Relaxed structures from a DFT study of interstitial K in Ga2O3 (C2/m)

They can include metastable forms and reference structures, such as a clean host or a free molecule. Learned potentials proposed many of the starting structures, and made any amorphous part.

A periodic cell (Ga32KO48, charge +1), relaxed in r2SCAN:
81
Lattice="7.5168 1.5199 -5.6385 -6.1282 7.5993 -0.0024 4.7396 7.5993 5.6432" pbc="T T T"
O 3.408 6.149 -5.283
Ga 1.523 9.182 -5.312
Ga 5.35 6.122 -4.613
Ga 5.259 3.112 -4.473
O 7.179 3.049 -4.275
O 1.065 7.669 -4.316
Ga 8.239 4.53 -3.995
Ga 2.052 6.143 -3.998
O 5.156 7.669 -3.49
O 4.977 1.549 -3.384
O 4.898 4.666 -3.422
K 3.321 9.151 -3.145
O 2.53 3.041 -2.225
O 2.44 6.123 -2.207
O 8.841 7.646 -2.157
O 2.531 12.111 -2.205
O 1.574 9.123 -1.876
Ga 5.364 4.719 -1.665
Ga -0.748 5.945 -1.689
Ga 5.515 7.669 -1.677
Ga -0.368 9.141 -1.698
Ga 5.507 10.724 -1.673
O 0.266 4.452 -1.365
O 6.479 6.161 -1.365
O 6.476 9.193 -1.335
O 6.478 12.23 -1.347
Ga 2.384 1.499 -1.143
Ga 2.15 4.55 -1.061
Ga 8.392 6.079 -1.067
O 0.081 7.414 -1.099
O 0.108 10.865 -1.143
Ga 8.346 9.148 -0.97
Ga 1.994 7.557 -0.929
Ga 1.998 10.703 -0.921
O 4.033 7.693 -0.534
O 4.064 10.625 -0.472
O 4.023 4.617 -0.379
O -2.055 6.057 -0.359
O -1.913 9.129 -0.398
O 4.106 13.659 -0.362
O 10.332 9.124 -0.311
O -4.129 7.634 0.119
O 2.065 2.985 0.336
O 8.201 7.638 0.349
O 2.019 6.048 0.35
O 8.183 10.645 0.405
O 2.052 12.204 0.381
O 2.045 9.207 0.503
Ga 3.917 6.044 0.949
Ga -1.876 7.634 0.861
Ga 3.935 9.167 0.902
Ga -2.149 10.643 0.994
Ga 3.941 12.153 1.02
Ga 3.886 15.194 1.137
O 5.808 6.1 1.333
O 5.811 9.132 1.347
O 5.835 12.186 1.345
O -0.247 4.56 1.403
O -0.141 7.625 1.544
O -0.276 10.663 1.496
Ga 6.811 7.618 1.596
Ga 0.771 6.053 1.727
Ga 6.793 10.659 1.652
Ga 0.694 12.198 1.662
Ga 0.777 9.187 1.808
O 3.496 7.592 1.969
O 3.583 4.567 2.192
O -2.372 9.126 2.156
O 3.633 10.629 2.186
O 3.57 13.645 2.192
O 1.254 15.192 3.318
O 1.188 12.197 3.433
O 1.317 9.144 3.555
Ga 3.752 7.566 3.698
Ga 4.014 10.537 3.982
Ga -2.083 12.197 3.969
O 4.931 8.94 4.289
O -1.174 13.806 4.261
Ga 0.853 13.72 4.521
Ga 0.849 10.703 4.657
O 2.707 10.679 5.325

A periodic cell (Ga64KO96, charge +1), relaxed in r2SCAN:
161
Lattice="0 -12.1589 0 10.8679 0 5.6456 -2.7772 -6.0795 11.2817" pbc="T T T"
Ga 0.128 -12.137 0.371
O -0.334 -10.658 1.38
O -0.279 -7.616 1.394
O -0.279 -4.545 1.39
O -0.319 -1.488 1.358
Ga 0.699 -9.156 1.67
Ga 0.701 -6.08 1.662
Ga 0.694 -3.001 1.659
O 3.767 -10.665 2.176
O 3.58 -7.625 2.206
O 3.58 -4.545 2.204
O 3.76 -1.505 2.176
K 1.929 -12.158 2.543
O 1.212 -6.086 3.419
O 1.13 -2.976 3.446
O 1.136 -9.198 3.453
O 0.184 -12.169 3.814
Ga 4.102 -10.615 4.015
Ga 4.065 -7.604 3.974
Ga 4.067 -4.563 3.97
Ga 4.1 -1.551 4.013
O 5.064 -12.163 4.279
O 5.093 -9.11 4.27
O 5.056 -6.083 4.251
O 5.093 -3.056 4.27
Ga 6.996 -9.106 4.599
Ga 0.83 -7.614 4.554
Ga 6.968 -6.085 4.58
Ga 0.829 -4.561 4.552
Ga 6.999 -3.059 4.599
Ga 0.607 -13.738 4.747
Ga 6.938 -12.164 4.651
Ga 0.605 -10.603 4.762
O 2.65 -13.631 5.205
O 2.657 -10.696 5.211
O 8.959 -12.173 5.328
O 8.848 -9.124 5.311
O 2.711 -7.629 5.258
O 8.861 -6.087 5.283
O 2.709 -4.539 5.253
O 8.851 -3.054 5.306
O 0.668 -6.085 5.947
O 6.798 -10.674 6.018
O 0.646 -9.098 6.04
O 6.792 -7.599 5.973
O 6.792 -4.571 5.973
O 0.645 -3.075 6.037
O 6.8 -1.502 6.016
O 0.641 -12.151 6.215
Ga 2.525 -12.165 6.686
Ga 2.545 -9.131 6.673
Ga 8.689 -7.587 6.659
Ga 2.542 -6.089 6.652
Ga 8.688 -4.579 6.658
Ga 2.544 -3.047 6.67
Ga 8.607 -10.606 6.808
Ga 8.62 -1.552 6.794
O 4.442 -12.171 6.985
O 4.456 -9.132 6.966
O -1.715 -7.6 7.018
O 4.449 -6.089 6.979
O -1.715 -4.584 7.027
O 4.454 -3.046 6.967
O -1.714 -13.689 7.163
O -1.717 -10.65 7.158
Ga -0.679 -6.092 7.221
Ga -0.721 -15.217 7.311
Ga 5.428 -13.687 7.31
Ga 5.423 -10.654 7.311
Ga -0.722 -9.124 7.312
Ga 5.453 -7.608 7.273
Ga 5.452 -4.571 7.272
Ga -0.721 -12.168 7.436
O 2.223 -13.706 7.839
O 2.231 -10.628 7.842
O 8.252 -9.062 7.849
O 2.194 -7.604 7.812
O 8.309 -6.083 7.816
O 2.193 -4.572 7.811
O 8.267 -3.097 7.844
O 8.336 -12.164 7.918
O 5.905 -7.614 9.046
O -0.144 -6.095 8.969
O 5.903 -4.559 9.048
O -0.231 -15.225 9.085
O 5.924 -13.697 9.067
O 5.921 -10.637 9.067
O -0.226 -9.122 9.084
O -0.19 -12.173 9.177
Ga 2.665 -13.67 9.619
Ga 2.67 -10.665 9.621
Ga 8.675 -9.023 9.619
Ga 2.694 -7.611 9.566
Ga 8.796 -6.086 9.578
Ga 2.699 -4.563 9.563
Ga 8.676 -3.15 9.618
Ga 9.055 -12.167 9.651
O 3.645 -15.196 9.898
O 3.682 -12.169 9.911
O 3.644 -9.136 9.9
O 9.788 -7.582 9.904
O 3.659 -6.088 9.889
O 9.786 -4.592 9.907
Ga -0.484 -16.76 10.156
Ga 5.532 -15.202 10.23
O 9.574 -13.883 10.184
Ga 5.639 -12.167 10.225
O 9.575 -10.451 10.176
Ga 5.528 -9.131 10.227
Ga -0.505 -7.587 10.159
Ga 5.562 -6.087 10.2
Ga -0.573 -13.708 10.288
Ga -0.57 -10.635 10.286
O 1.376 -16.756 10.897
O 7.382 -15.245 10.938
O 1.33 -13.711 10.939
O 7.504 -12.169 10.939
O 1.332 -10.629 10.939
O 7.378 -9.092 10.935
O 1.371 -7.585 10.9
O 7.448 -6.088 10.861
O -0.782 -6.087 11.429
O -0.721 -15.267 11.649
O 5.409 -13.675 11.628
O 5.404 -10.659 11.626
O -0.722 -9.069 11.644
O 5.373 -7.619 11.588
O 5.374 -4.556 11.588
O -0.722 -12.169 11.671
Ga 7.263 -7.642 12.237
Ga 1.417 -6.088 12.21
Ga 7.266 -4.542 12.239
Ga 1.205 -15.198 12.319
Ga 7.29 -13.669 12.315
Ga 1.16 -12.165 12.346
Ga 7.286 -10.673 12.312
Ga 1.204 -9.129 12.314
O 3.115 -15.204 12.669
O 3.061 -12.167 12.668
O 3.114 -9.128 12.672
O 3.216 -6.088 12.682
Ga 4.091 -13.669 12.94
Ga 4.09 -10.663 12.939
Ga 4.147 -16.697 12.979
Ga 4.15 -7.637 12.978
O 6.771 -6.092 13.29
O 6.923 -15.237 13.497
O 6.898 -12.171 13.505
O 6.918 -9.109 13.491
O 4.567 -13.682 14.712
O 4.564 -10.646 14.712
O 4.623 -16.747 14.763
O 4.629 -7.579 14.761
Ga 7.151 -6.111 14.997
Ga 7.394 -15.237 15.272
Ga 7.416 -12.178 15.257
Ga 7.395 -9.123 15.264
O 8.307 -16.871 15.592
O 8.39 -13.719 15.595
O 8.393 -10.638 15.591
O 8.315 -7.497 15.565

A periodic cell (Ga32KO48, charge +1), relaxed in r2SCAN:
81
Lattice="7.5168 1.5199 -5.6385 -6.1282 7.5993 -0.0024 4.7396 7.5993 5.6432" pbc="T T T"
O 3.431 6.11 -5.336
Ga 5.313 6.077 -4.68
Ga 5.248 3.058 -4.638
O 7.168 3.082 -4.259
O 1.089 7.663 -4.235
Ga 2.063 9.192 -3.953
Ga 8.21 4.557 -3.918
Ga 2.201 6.221 -3.937
O 4.896 1.536 -3.463
O 4.9 4.582 -3.502
O 4.86 7.549 -3.473
O 2.507 3.088 -2.18
O 2.608 6.172 -2.164
O 8.666 7.607 -2.201
O 2.562 9.194 -2.175
O 2.579 12.168 -2.156
Ga 5.38 4.581 -1.729
Ga -0.71 6.157 -1.664
Ga 5.363 7.56 -1.708
Ga -0.737 9.169 -1.703
Ga 5.331 10.607 -1.711
O 6.398 6.074 -1.383
O 0.281 7.673 -1.387
O 6.327 9.088 -1.447
O 0.261 10.681 -1.409
O 6.269 12.15 -1.423
O 0.37 4.724 -1.257
Ga 2.25 1.523 -1.045
Ga 2.26 4.642 -1.028
Ga 8.31 6.091 -1.028
Ga 2.171 7.683 -1.013
Ga 8.223 9.115 -1.024
Ga 2.146 10.672 -0.975
O 4.089 4.601 -0.365
O -2.08 6.065 -0.412
O 4.06 7.651 -0.358
O -2.053 9.139 -0.373
O 10.156 9.174 -0.369
O 4.08 13.714 -0.36
O 4.071 10.661 -0.302
O 8.191 7.574 0.334
O 1.997 3.072 0.371
O 2.023 6.156 0.389
O -4.128 7.598 0.355
O 1.966 9.163 0.419
O 8.099 10.681 0.353
O 1.988 12.17 0.43
Ga -2.3 7.557 1.026
Ga 4.145 9.104 0.971
Ga -2.279 10.662 1.031
Ga 4.132 12.269 0.976
Ga 3.935 15.231 1.032
Ga 3.848 6.174 1.065
O 6.009 9.073 1.206
O 6.004 12.346 1.224
O 5.741 6.222 1.338
O -0.413 7.478 1.294
O -0.384 10.635 1.307
O -0.325 4.53 1.388
Ga 0.455 9.017 1.581
Ga 0.445 12.254 1.554
Ga 0.674 6.039 1.674
Ga 6.929 7.598 1.682
Ga 6.683 10.708 1.715
O 3.548 4.621 2.176
O 3.559 7.753 2.214
O -2.621 9.11 2.156
O 4.453 10.704 2.247
O 3.59 13.665 2.198
K 2.261 10.642 2.475
O 0.871 9.075 3.413
O 0.84 12.204 3.394
O 1.208 15.197 3.445
Ga -2.127 12.206 3.945
Ga 3.989 7.65 3.996
Ga 4.368 10.697 4.177
O -1.173 13.733 4.29
O 5.103 9.066 4.361
Ga 0.744 13.698 4.581
Ga 0.588 10.639 4.686
O 2.726 10.662 5.134

A periodic cell (Ga64KO96, charge +1), relaxed in r2SCAN:
161
Lattice="0 -12.1589 0 10.8679 0 5.6456 -2.7772 -6.0795 11.2817" pbc="T T T"
O -0.296 -7.604 1.39
Ga 0.494 -12.054 1.58
Ga 0.494 -3.15 1.581
Ga 0.735 -9.084 1.682
Ga 0.732 -6.122 1.681
O 3.622 -10.692 2.202
O 3.563 -7.593 2.21
O 3.62 -4.488 2.201
K 2.288 -1.522 2.46
O 0.904 -12.106 3.422
O 1.195 -9.117 3.45
O 1.192 -6.084 3.449
O 0.906 -3.097 3.422
Ga 4.047 -10.611 3.988
Ga 4.028 -7.591 3.987
Ga 4.047 -4.571 3.987
Ga 4.394 -1.51 4.163
O 5.04 -9.099 4.257
O 5.039 -6.084 4.257
O 5.135 -12.044 4.373
O 5.133 -3.138 4.37
Ga 7.03 -12.115 4.606
Ga 0.763 -10.613 4.612
Ga 6.946 -9.089 4.608
Ga 0.808 -7.601 4.607
Ga 6.946 -6.099 4.608
Ga 0.763 -4.589 4.612
Ga 7.029 -3.073 4.604
Ga 0.65 -13.681 4.692
O 2.752 -13.67 5.146
O 8.86 -12.146 5.301
O 2.682 -10.662 5.256
O 8.829 -9.089 5.299
O 2.695 -7.597 5.291
O 8.827 -6.105 5.299
O 2.684 -4.532 5.258
O 8.857 -3.049 5.302
O 0.642 -12.178 6.001
O 6.779 -10.613 6.011
O 0.641 -9.12 6.006
O 6.757 -7.599 5.997
O 0.64 -6.075 6.005
O 6.777 -4.585 6.011
O 0.643 -3.019 6.003
O 6.779 -1.517 6.013
Ga 2.553 -12.163 6.64
Ga 8.608 -10.584 6.704
Ga 2.527 -9.123 6.684
Ga 8.657 -7.599 6.695
Ga 2.529 -6.078 6.681
Ga 8.606 -4.612 6.705
Ga 2.548 -3.044 6.652
Ga 8.628 -1.519 6.701
O -1.662 -13.675 7.048
O 4.449 -12.174 7.023
O 10.5 -10.511 6.982
O 4.432 -9.123 6.999
O -1.686 -7.598 7.045
O 4.432 -6.08 7
O 10.499 -4.69 6.98
O -1.66 -4.563 7.05
O 4.447 -3.03 7.022
O 10.534 -1.522 6.99
O -1.661 -10.633 7.054
Ga -0.677 -15.198 7.345
Ga 5.461 -13.682 7.343
Ga -0.673 -12.154 7.345
Ga 5.432 -10.638 7.311
Ga -0.677 -9.107 7.341
Ga 5.431 -7.602 7.314
Ga -0.676 -6.089 7.343
Ga 5.431 -4.565 7.312
O 2.194 -13.68 7.8
O 8.328 -12.136 7.842
O 2.166 -10.656 7.819
O 2.141 -7.599 7.831
O 2.166 -4.55 7.822
O 8.318 -3.061 7.841
O 8.254 -9.087 7.866
O 8.255 -6.112 7.865
O -0.182 -15.204 9.107
O 5.962 -13.681 9.098
O -0.181 -12.152 9.11
O 5.923 -10.64 9.08
O -0.199 -9.107 9.122
O 5.908 -7.601 9.084
O -0.2 -6.09 9.123
O 5.923 -4.563 9.079
Ga 2.653 -13.683 9.591
Ga 8.753 -12.13 9.626
Ga 2.672 -10.656 9.582
Ga 8.744 -9.092 9.63
Ga 2.661 -7.602 9.584
Ga 8.746 -6.104 9.629
Ga 2.674 -4.548 9.585
Ga 8.748 -3.067 9.623
O 3.652 -9.124 9.844
O 3.653 -6.08 9.843
O 3.661 -15.192 9.895
O 9.678 -13.68 9.936
O 3.659 -12.171 9.896
O 9.725 -10.603 9.947
O 9.779 -7.599 9.915
O 9.726 -4.592 9.941
Ga 5.574 -15.201 10.247
Ga 5.574 -12.16 10.247
Ga -0.561 -16.725 10.268
Ga -0.548 -13.678 10.253
Ga -0.563 -10.628 10.268
Ga 5.552 -9.114 10.257
Ga -0.583 -7.599 10.291
Ga 5.553 -6.088 10.257
O 1.345 -16.72 10.918
O 1.34 -13.679 10.932
O 1.345 -10.638 10.919
O 7.457 -15.195 10.954
O 7.457 -12.163 10.953
O 7.438 -9.107 10.952
O 1.351 -7.602 10.958
O 7.439 -6.092 10.951
O 5.4 -13.679 11.647
O 5.444 -10.675 11.619
O 5.375 -7.597 11.647
O 5.445 -4.521 11.621
O -0.709 -15.21 11.662
O -0.71 -12.145 11.663
O -0.756 -9.108 11.711
O -0.75 -6.091 11.715
Ga 1.177 -15.189 12.338
Ga 7.291 -13.679 12.344
Ga 1.173 -12.155 12.339
Ga 7.309 -10.643 12.331
Ga 1.396 -9.174 12.253
Ga 7.253 -7.599 12.342
Ga 1.393 -6.012 12.26
Ga 7.31 -4.555 12.33
O 3.258 -9.222 12.515
O 3.259 -5.962 12.51
O 3.075 -15.19 12.668
O 3.072 -12.156 12.669
Ga 4.065 -13.672 12.947
Ga 4.181 -16.634 12.97
Ga 4.178 -10.712 12.968
Ga 3.986 -7.591 12.97
O 6.939 -15.199 13.508
O 6.936 -12.157 13.507
O 6.91 -9.128 13.496
O 1.678 -7.587 13.524
O 6.911 -6.068 13.495
O 4.6 -16.673 14.744
O 4.54 -13.672 14.718
O 4.596 -10.673 14.742
O 4.494 -7.593 14.74
Ga 7.399 -15.194 15.286
Ga 7.397 -12.163 15.286
Ga 7.403 -9.124 15.257
Ga 7.405 -6.073 15.255
O 8.403 -16.719 15.579
O 8.412 -13.677 15.579
O 8.401 -10.639 15.577
O 8.389 -7.599 15.562

A periodic cell (Ga32KO48, charge +1), relaxed in HSE06:
81
Lattice="7.5168 1.5199 -5.6385 -6.1282 7.5993 -0.0024 4.7396 7.5993 5.6432" pbc="T T T"
O 3.41 6.149 -5.278
Ga 1.509 9.191 -5.304
Ga 5.353 6.126 -4.612
Ga 5.254 3.122 -4.473
O 7.174 3.06 -4.288
O 1.063 7.667 -4.333
Ga 8.236 4.533 -3.996
Ga 2.048 6.144 -4.004
O 5.177 7.674 -3.49
O 5.004 1.551 -3.394
O 4.919 4.67 -3.419
K 3.332 9.143 -3.15
O 2.507 3.034 -2.221
O 2.428 6.12 -2.213
O 8.807 7.64 -2.159
O 2.512 12.11 -2.204
O 1.597 9.124 -1.852
Ga 5.363 4.711 -1.657
Ga -0.749 5.954 -1.687
Ga 5.521 7.664 -1.675
Ga -0.35 9.138 -1.709
Ga 5.512 10.716 -1.665
O 0.262 4.463 -1.363
O 6.47 6.155 -1.358
O 6.475 9.186 -1.332
O 6.469 12.226 -1.344
O 0.112 10.859 -1.154
Ga 2.387 1.494 -1.138
Ga 2.149 4.548 -1.064
Ga 8.387 6.074 -1.07
O 0.091 7.416 -1.117
Ga 8.343 9.146 -0.97
Ga 2.001 7.549 -0.928
Ga 1.997 10.707 -0.909
O 4.039 7.694 -0.536
O 4.072 10.629 -0.466
O 4.02 4.617 -0.379
O -2.057 6.065 -0.362
O -1.916 9.119 -0.395
O 4.096 13.653 -0.369
O 10.338 9.125 -0.33
O -4.156 7.636 0.106
O 2.069 2.985 0.346
O 2.023 6.049 0.352
O 8.2 7.64 0.357
O 8.183 10.646 0.416
O 2.05 12.204 0.391
O 2.052 9.211 0.517
Ga -1.864 7.634 0.865
Ga 3.934 9.166 0.909
Ga 3.917 6.035 0.957
Ga -2.148 10.638 1.004
Ga 3.944 12.153 1.025
Ga 3.884 15.194 1.132
O 5.811 6.1 1.332
O 5.814 9.129 1.342
O 5.84 12.187 1.342
O -0.24 4.562 1.396
O -0.128 7.628 1.517
O -0.268 10.664 1.483
Ga 6.805 7.617 1.594
Ga 0.768 6.055 1.72
Ga 6.783 10.657 1.654
Ga 0.689 12.199 1.664
Ga 0.773 9.189 1.806
O 3.511 7.585 1.974
O 3.597 4.563 2.198
O -2.361 9.118 2.163
O 3.652 10.631 2.191
O 3.586 13.648 2.192
O 1.23 15.194 3.317
O 1.165 12.205 3.436
O 1.285 9.146 3.556
Ga 3.779 7.569 3.694
Ga 4.017 10.55 3.986
Ga -2.087 12.191 3.974
O 4.919 8.951 4.29
O -1.183 13.797 4.261
Ga 0.848 13.725 4.523
Ga 0.842 10.706 4.655
O 2.7 10.686 5.314

A periodic cell (Ga32KO48, net moment 1 μB), relaxed in HSE06:
81
Lattice="7.5168 1.5199 -5.6385 -6.1282 7.5993 -0.0024 4.7396 7.5993 5.6432" pbc="T T T"
O 3.413 6.148 -5.275
Ga 1.514 9.191 -5.306
Ga 5.351 6.124 -4.611
Ga 5.255 3.118 -4.47
O 7.179 3.056 -4.282
O 1.067 7.668 -4.325
Ga 8.238 4.533 -3.992
Ga 2.051 6.142 -4.002
O 5.179 7.671 -3.49
O 5.004 1.55 -3.383
O 4.92 4.669 -3.419
K 3.327 9.135 -3.16
O 2.516 3.039 -2.223
O 2.429 6.12 -2.212
O 8.804 7.638 -2.157
O 2.515 12.11 -2.204
O 1.596 9.126 -1.848
Ga 5.361 4.717 -1.658
Ga -0.75 5.946 -1.689
Ga 5.514 7.665 -1.673
Ga -0.354 9.139 -1.705
Ga 5.506 10.718 -1.662
O 0.264 4.457 -1.364
O 6.472 6.157 -1.36
O 6.476 9.188 -1.341
O 6.47 12.229 -1.346
O 0.107 10.859 -1.162
Ga 2.389 1.497 -1.143
Ga 2.15 4.548 -1.066
Ga 8.389 6.074 -1.071
O 0.09 7.416 -1.132
Ga 8.341 9.146 -0.969
Ga 2.001 7.547 -0.925
Ga 1.997 10.71 -0.907
O 4.029 7.7 -0.54
O 4.064 10.627 -0.464
O 4.02 4.616 -0.38
O -2.054 6.067 -0.364
O -1.915 9.119 -0.396
O 4.098 13.654 -0.367
O 10.336 9.127 -0.315
O -4.148 7.635 0.107
O 2.067 2.986 0.345
O 2.018 6.048 0.353
O 8.201 7.642 0.358
O 8.184 10.645 0.417
O 2.046 12.203 0.391
O 2.048 9.214 0.519
Ga -1.859 7.634 0.865
Ga 3.933 9.168 0.908
Ga 3.914 6.034 0.957
Ga -2.155 10.635 1.006
Ga 3.941 12.156 1.026
Ga 3.884 15.197 1.136
O 5.809 6.1 1.33
O 5.815 9.131 1.34
O 5.839 12.187 1.344
O -0.242 4.56 1.394
O -0.123 7.627 1.513
O -0.274 10.665 1.48
Ga 6.806 7.616 1.594
Ga 0.769 6.051 1.725
Ga 6.788 10.657 1.654
Ga 0.687 12.199 1.666
Ga 0.773 9.193 1.81
O 3.517 7.587 1.967
O 3.592 4.561 2.193
O -2.362 9.116 2.163
O 3.653 10.634 2.189
O 3.585 13.648 2.192
O 1.236 15.195 3.316
O 1.168 12.2 3.435
O 1.28 9.149 3.558
Ga 3.774 7.57 3.694
Ga 4.013 10.544 3.985
Ga -2.087 12.195 3.972
O 4.928 8.949 4.288
O -1.176 13.799 4.256
Ga 0.85 13.724 4.519
Ga 0.843 10.706 4.657
O 2.702 10.685 5.32

A periodic cell (Ga32KO48, charge +1), relaxed in DD-RSH-CAM:
81
Lattice="7.5168 1.5199 -5.6385 -6.1282 7.5993 -0.0024 4.7396 7.5993 5.6432" pbc="T T T"
O 3.415 6.149 -5.262
Ga 1.495 9.192 -5.312
Ga 5.355 6.129 -4.616
Ga 5.256 3.125 -4.479
O 1.062 7.658 -4.358
O 7.169 3.068 -4.317
Ga 8.222 4.533 -3.99
Ga 2.04 6.142 -4.001
O 5.197 7.678 -3.493
O 5.05 1.55 -3.399
O 4.962 4.67 -3.42
K 3.32 9.141 -3.173
O 2.469 3.027 -2.21
O 2.399 6.112 -2.209
O 8.755 7.634 -2.157
O 2.473 12.11 -2.198
O 1.623 9.123 -1.823
Ga 5.371 4.702 -1.653
Ga -0.741 5.96 -1.683
Ga 5.52 7.661 -1.675
Ga -0.325 9.135 -1.713
Ga 5.515 10.712 -1.652
O 0.255 4.466 -1.35
O 6.458 6.152 -1.354
O 6.47 9.181 -1.337
O 6.459 12.226 -1.339
O 0.117 10.846 -1.168
Ga 2.388 1.49 -1.129
Ga 2.144 4.545 -1.056
Ga 8.375 6.071 -1.068
O 0.104 7.423 -1.139
Ga 8.337 9.146 -0.967
Ga 2.012 7.544 -0.924
Ga 2.001 10.705 -0.893
O 4.035 7.699 -0.546
O 4.072 10.632 -0.46
O 4.018 4.615 -0.388
O -2.06 6.079 -0.369
O -1.926 9.109 -0.389
O 10.331 9.118 -0.35
O 4.083 13.647 -0.383
O -4.177 7.635 0.093
O 2.074 2.99 0.367
O 2.034 6.055 0.362
O 8.209 7.644 0.367
O 8.19 10.642 0.433
O 2.052 12.196 0.402
O 2.063 9.221 0.549
Ga -1.846 7.637 0.872
Ga 3.938 9.167 0.909
Ga 3.926 6.028 0.954
Ga -2.149 10.631 1.011
Ga 3.95 12.156 1.026
Ga 3.889 15.194 1.124
O 5.821 6.099 1.319
O 5.823 9.129 1.327
O 5.847 12.185 1.338
O -0.236 4.566 1.385
O -0.11 7.63 1.492
O -0.267 10.664 1.467
Ga 6.803 7.617 1.59
Ga 0.765 6.055 1.717
Ga 6.778 10.654 1.659
Ga 0.681 12.198 1.666
Ga 0.768 9.193 1.809
O 3.548 7.579 1.969
O 3.632 4.563 2.195
O -2.34 9.114 2.173
O 3.689 10.635 2.193
O 3.622 13.651 2.191
O 1.199 15.199 3.316
O 1.122 12.211 3.442
O 1.228 9.153 3.566
Ga 3.799 7.568 3.688
Ga 4.019 10.555 3.992
Ga -2.086 12.191 3.979
O 4.9 8.952 4.293
O -1.191 13.796 4.259
Ga 0.842 13.731 4.525
Ga 0.831 10.714 4.662
O 2.685 10.695 5.303

A periodic cell (Ga32KO48, net moment 1 μB), relaxed in DD-RSH-CAM:
81
Lattice="7.5168 1.5199 -5.6385 -6.1282 7.5993 -0.0024 4.7396 7.5993 5.6432" pbc="T T T"
O 3.418 6.145 -5.263
Ga 1.507 9.188 -5.319
Ga 5.353 6.127 -4.616
Ga 5.26 3.118 -4.479
O 7.18 3.06 -4.312
O 1.069 7.663 -4.35
Ga 8.225 4.534 -3.99
Ga 2.044 6.141 -4.001
O 5.191 7.676 -3.495
O 5.051 1.55 -3.388
O 4.964 4.666 -3.422
K 3.319 9.14 -3.177
O 2.477 3.033 -2.213
O 2.397 6.113 -2.208
O 8.758 7.635 -2.154
O 2.475 12.113 -2.199
O 1.619 9.127 -1.817
Ga 5.368 4.707 -1.654
Ga -0.741 5.954 -1.685
Ga 5.512 7.665 -1.676
Ga -0.33 9.137 -1.705
Ga 5.508 10.713 -1.657
O 0.259 4.461 -1.353
O 6.459 6.157 -1.356
O 6.469 9.184 -1.343
O 6.459 12.226 -1.34
O 0.112 10.851 -1.167
Ga 2.391 1.495 -1.134
Ga 2.145 4.545 -1.056
Ga 8.376 6.074 -1.065
O 0.099 7.421 -1.143
Ga 8.332 9.146 -0.964
Ga 2.008 7.541 -0.916
Ga 1.999 10.713 -0.89
O 4.026 7.702 -0.547
O 4.063 10.627 -0.463
O 4.018 4.616 -0.388
O -2.057 6.074 -0.372
O -1.919 9.112 -0.396
O 4.087 13.65 -0.38
O 10.33 9.124 -0.329
O -4.161 7.635 0.097
O 2.073 2.991 0.363
O 2.028 6.051 0.365
O 8.207 7.645 0.368
O 8.189 10.642 0.431
O 2.05 12.199 0.404
O 2.06 9.217 0.542
Ga -1.851 7.635 0.866
Ga 3.939 9.169 0.909
Ga 3.923 6.029 0.954
Ga -2.151 10.629 1.009
Ga 3.947 12.16 1.026
Ga 3.89 15.198 1.129
O 5.819 6.099 1.319
O 5.824 9.131 1.326
O 5.846 12.185 1.338
O -0.239 4.564 1.386
O -0.116 7.628 1.493
O -0.27 10.662 1.468
Ga 6.803 7.617 1.592
Ga 0.763 6.053 1.721
Ga 6.784 10.656 1.658
Ga 0.68 12.197 1.666
Ga 0.767 9.191 1.808
O 3.557 7.583 1.963
O 3.63 4.562 2.191
O -2.345 9.112 2.166
O 3.69 10.638 2.19
O 3.623 13.652 2.191
O 1.202 15.199 3.318
O 1.124 12.205 3.442
O 1.23 9.151 3.563
Ga 3.782 7.571 3.69
Ga 4.017 10.551 3.989
Ga -2.084 12.195 3.976
O 4.908 8.948 4.294
O -1.189 13.804 4.264
Ga 0.848 13.728 4.523
Ga 0.832 10.708 4.663
O 2.69 10.69 5.307
